Computed properties of Ag4ZnCuAl2 (Cmmm)

This crystal was derived from Pd2CuAl (I4/mmm) by replacing 50% of the Cu by Zn in an ordered pattern, then replacing Pd by Ag.

How was it computed?
Our DFT code relaxed the cell in PBEsol, with our DFT code's soft PAW datasets, plane waves to 420 eV, Gaussian smearing of 0.1 eV. A copy was also relaxed with the hybrid HSE06 (our DFT code), r2SCAN (our DFT code) and N12 (VASP).

Computing times, on virtual CPUs of a shared Intel Xeon server
Method | k-points | One run
PBEsol (our DFT code) | 9×9×7 | 89 s on 1 CPU
N12 (VASP) | 9×9×7 | not given
r2SCAN (our DFT code) | 9×9×7 | 75 s on 1 CPU
HSE06 (our DFT code) | 7×7×6 | 74 s on 6 CPUs
One run is the wall time to compute the 8-atom cell from scratch, at fixed geometry with those k-points, plus any analysis of its bands, orbitals and charges, which differs between methods.

The cell's proportions changed by 24% as it relaxed. A machine-learned potential finds that this structure, once disturbed, distorts and gains at least 11 meV per atom. The relaxed crystal lies within 0.1 Å of the higher symmetry P4/mmm. In a test of crystals so near a higher symmetry, about one in twenty had stopped over 1 meV per atom short of its minimum. PBEsol: This metal's shear constants change too much with the k-mesh or smearing to give. HSE06 tends to make a metal's bands too wide and its moments too large, so a GGA is often nearer to measurement. N12 is a nonseparable gradient functional of the Minnesota family, fitted to molecules and solids. The density of states is a broadened average over interpolated bands, and can be 20% or more from the value at the Fermi level itself.

Where are the atoms?
Orthorhombic, Cmmm (No. 65), with a = 6.153 Å, b = 6.182 Å, c = 6.362 Å
Al 2b (0, 1/2, 0), 2d (0, 0, 1/2)
Zn 2a (0, 0, 0)
Cu 2c (0, 1/2, 1/2)
Ag 8m (1/4, 1/4, 0.253)

What does the calculation predict?
Property | PBEsol | HSE06 | r2SCAN | N12
Formation energy (eV/atom) | −0.077 | −0.060 | −0.023 | −0.037
Volume per atom (Å³) | 15.12 | 15.77 | 15.41 | 15.58
Bulk modulus (GPa) | 122 | n/a | 116 | n/a
Density of states at E_F (states/eV per atom) | 0.23 | 0.20 | 0.22 | 0.23
Highest phonon at Γ (cm⁻¹) | 255 | 238 | 251 | n/a

It has no band gap in PBEsol. It has none in HSE06 either. The machine-learned potential MACE-MPA-0 has no result, as it relaxes the parent to another structure.

What is known of its stability?
At 0 K, PBEsol finds no imaginary vibration at the zone centre, though HSE06 finds it unstable against strain.